Relaxed structures: CoPtNi

The outermost plane of Pt on both faces of a (001) film of CoPtNi was replaced by Al, Pd or Au. The film has 12 atoms in its cell. They relaxed, at the in-plane lattice that an earlier step gave it.

A (001) film of CoPtNi, about 13 Å thick ({0001} on the underlying hexagonal axes), spin-polarized, relaxed in PBE (VASP):
12
Lattice="2.6626 0 0 0 4.4598 0 0 0 23.6014" pbc="T T F"
Pt 1.331 1.383 6.512
Ni 0 3.615 6.586
Co 0 2.119 8.602
Co 1.331 4.334 8.588
Ni 0 0.604 10.625
Pt 1.331 2.853 10.701
Pt 1.331 1.13 12.9
Ni 0 3.379 12.976
Co 0 1.864 14.999
Co 1.331 4.109 15.013
Ni 0 0.368 17.015
Pt 1.331 2.6 17.09

A (001) film of CoPtNi, about 13 Å thick ({0001} on the underlying hexagonal axes), with Al for the outermost Pt, spin-polarized, relaxed in PBE (VASP):
12
Lattice="2.6626 0 0 0 4.4598 0 0 0 23.5778" pbc="T T F"
Al 1.331 1.405 6.502
Ni 0 3.627 6.624
Co 0 2.069 8.603
Co 1.331 4.351 8.599
Ni 0 0.586 10.641
Pt 1.331 2.831 10.678
Pt 1.331 1.152 12.9
Ni 0 3.397 12.937
Co 0 1.914 14.975
Co 1.331 4.092 14.979
Ni 0 0.356 16.954
Al 1.331 2.578 17.076

A (001) film of CoPtNi, about 13 Å thick ({0001} on the underlying hexagonal axes), with Pd for the outermost Pt, spin-polarized, relaxed in PBE (VASP):
12
Lattice="2.6626 0 0 0 4.4598 0 0 0 23.5778" pbc="T T F"
Pd 1.331 1.382 6.468
Ni 0 3.615 6.645
Co 0 2.082 8.593
Co 1.331 4.348 8.585
Ni 0 0.585 10.635
Pt 1.331 2.836 10.677
Pt 1.331 1.147 12.901
Ni 0 3.397 12.943
Co 0 1.901 14.985
Co 1.331 4.095 14.993
Ni 0 0.368 16.933
Pd 1.331 2.6 17.109

A (001) film of CoPtNi, about 13 Å thick ({0001} on the underlying hexagonal axes), with Au for the outermost Pt, spin-polarized, relaxed in PBE (VASP):
12
Lattice="2.6626 0 0 0 4.4598 0 0 0 23.5778" pbc="T T F"
Au 1.331 1.387 6.323
Ni 0 3.618 6.64
Co 0 2.067 8.6
Co 1.331 4.342 8.599
Ni 0 0.576 10.645
Pt 1.331 2.823 10.666
Pt 1.331 1.16 12.911
Ni 0 3.407 12.933
Co 0 1.915 14.978
Co 1.331 4.101 14.978
Ni 0 0.365 16.938
Au 1.331 2.596 17.255
